Relaxed structures: La5Ag2Sn

One point defect at a time was put into La5Ag2Sn: Sn vacancy; La vacancy (14-fold site). The perfect cell has 32 atoms. Its lattice was held, and the atoms relaxed.

A neutral Sn vacancy in La5Ag2Sn (I4/mcm), 32-atom cell, relaxed in r2SCAN:
{"group": "P422", "cell": {"a": 8.564, "c": 13.672}, "sites": [["Ag", "8p", 0.1266, 0.3671, 0.7593], ["La", "2g", 0, 0, 0.1596], ["La", "2h", 0.5, 0.5, 0.255], ["La", "8p", 0.154, 0.3289, 0.3907], ["La", "8p", 0.1655, 0.3446, 0.0974], ["Sn", "1b", 0, 0, 0.5], ["Sn", "1c", 0.5, 0.5, 0], ["Sn", "1d", 0.5, 0.5, 0.5]]}

A neutral Sn vacancy in La5Ag2Sn (I4/mcm), 32-atom cell, relaxed in PBEsol:
{"group": "P422", "cell": {"a": 8.419, "c": 13.295}, "sites": [["Ag", "8p", 0.1241, 0.3713, 0.7608], ["La", "2g", 0, 0, 0.1688], ["La", "2h", 0.5, 0.5, 0.2525], ["La", "8p", 0.1568, 0.3289, 0.3915], ["La", "8p", 0.1673, 0.3405, 0.0934], ["Sn", "1b", 0, 0, 0.5], ["Sn", "1c", 0.5, 0.5, 0], ["Sn", "1d", 0.5, 0.5, 0.5]]}

A neutral La vacancy (14-fold site) in La5Ag2Sn (I4/mcm), 32-atom cell, relaxed in r2SCAN:
{"group": "P4/m", "cell": {"a": 8.564, "c": 13.672}, "sites": [["Ag", "4j", 0.1351, 0.3873, 0], ["Ag", "4k", 0.1285, 0.6324, 0.5], ["La", "1b", 0, 0, 0.5], ["La", "1c", 0.5, 0.5, 0], ["La", "1d", 0.5, 0.5, 0.5], ["La", "8l", 0.1496, 0.6797, 0.1444], ["La", "8l", 0.1614, 0.3481, 0.3489], ["Sn", "2g", 0, 0, 0.2562], ["Sn", "2h", 0.5, 0.5, 0.246]]}

A neutral La vacancy (14-fold site) in La5Ag2Sn (I4/mcm), 32-atom cell, relaxed in PBEsol:
{"group": "P4/m", "cell": {"a": 8.419, "c": 13.295}, "sites": [["Ag", "4j", 0.133, 0.3868, 0], ["Ag", "4k", 0.1263, 0.6306, 0.5], ["La", "1b", 0, 0, 0.5], ["La", "1c", 0.5, 0.5, 0], ["La", "1d", 0.5, 0.5, 0.5], ["La", "8l", 0.152, 0.6808, 0.1453], ["La", "8l", 0.1629, 0.3461, 0.3475], ["Sn", "2g", 0, 0, 0.2545], ["Sn", "2h", 0.5, 0.5, 0.2459]]}
